Tetragonal Li2GaBO4 from first principles

Li2GaBO4 was derived from Li2AlBS4 (I-4) by replacing Al by Sc, then replacing Sc by Ga, then replacing S by O.

Method
We optimised the atoms and lattice with plane-wave r2SCAN in our DFT code, keeping the symmetry. We then ran the hybrid HSE06 (VASP) and RPA@r2SCAN (VASP) on the result. For comparison we relaxed it with PBEsol (our DFT code).

Computing times, on virtual CPUs of a shared AMD EPYC server
Method | k-points | One run
r2SCAN (our DFT code) | 8×8×8 | 44 s on 1 CPU
PBEsol (our DFT code) | 8×8×8 | 29 s on 1 CPU
LAK (VASP) | 8×8×8 | not given
SCAN+rVV10 (VASP) | 8×8×8 | not given
PBEsol0 (VASP) | 4×4×4 | not given
HSE06 (VASP) | 4×4×4 | not given
RPA@r2SCAN (VASP) | n/a | not given
One run is the wall time to compute the 8-atom cell from scratch, at fixed geometry with those k-points, plus any analysis of its bands, orbitals and charges, which differs between methods. The RPA's time for a cell covers about twenty starts of its program, on the primitive cell and several k-meshes, which count as one run.

The RPA's numerical error is about 5 meV per atom in a crystal with a clear gap and 15 in one without, or at times three times that, so it doesn't resolve smaller differences.

Structure
Tetragonal, I-4 (No. 82), with a = 4.344 Å, c = 7.531 Å
Li 2a (0, 0, 0), 2d (1/2, 0, 1/4)
B 2c (0, 1/2, 1/4)
Ga 2b (0, 0, 1/2)
O 8g (0.193, 0.291, 0.361)

Li has 4 O at 1.92 to 2.02 Å; Ga has 4 O at 1.84 Å; B has 4 O at 1.49 Å.

Properties
Band gap (eV): r2SCAN gives 5.35, HSE06 gives 6.60, PBEsol gives 4.56
Formation energy (eV/atom): r2SCAN gives −2.360, PBEsol gives −2.244, RPA@r2SCAN gives −2.418
Volume per atom (Å³): r2SCAN gives 8.88, PBEsol gives 8.91
Mean static permittivity: r2SCAN gives 7.2, PBEsol gives 7.6
Bulk modulus (GPa): PBEsol gives 120
Harmonic-mean electron mass (m_e): r2SCAN gives 0.543, PBEsol gives 0.542
Long-wavelength refractive index: r2SCAN gives 1.73, PBEsol gives 1.79
Shear modulus (GPa): PBEsol gives 66

In r2SCAN the gap is indirect; the valence edge is mainly O p; the conduction edge is mainly Li s and O s. The cohesive energies that follow leave out zero-point motion and spin-orbit coupling. Auxiliary-field quantum Monte Carlo (AFQMC, in our DFT code with VASP) gives a cohesive energy of 5.31 ± 0.07 eV/atom at the r2SCAN geometry, while PBEsol gives 5.56, r2SCAN gives 5.27, Hartree-Fock gives 3.65 and the RPA on Hartree-Fock's orbitals gives 4.98.

Stability
At 0 K, r2SCAN finds no imaginary vibration at the zone centre.